Relaxed structures: SnZnS2

In SnZnS2, every Zn atom was replaced by Cd or Hg. Each began in the structure of SnZnS2, and the atoms and the lattice relaxed within its symmetry.

SnCdS2 (P4mm), held on the lattice of SnZnS2, relaxed in rev-vdW-DF2 (VASP):
{"group": "P4mm", "cell": {"a": 4.822, "c": 3.86}, "sites": [["Cd", "1b", 0.5, 0.5, 0.7375], ["S", "2c", 0, 0.5, 0.9727], ["Sn", "1a", 0, 0, 0.3171]]}
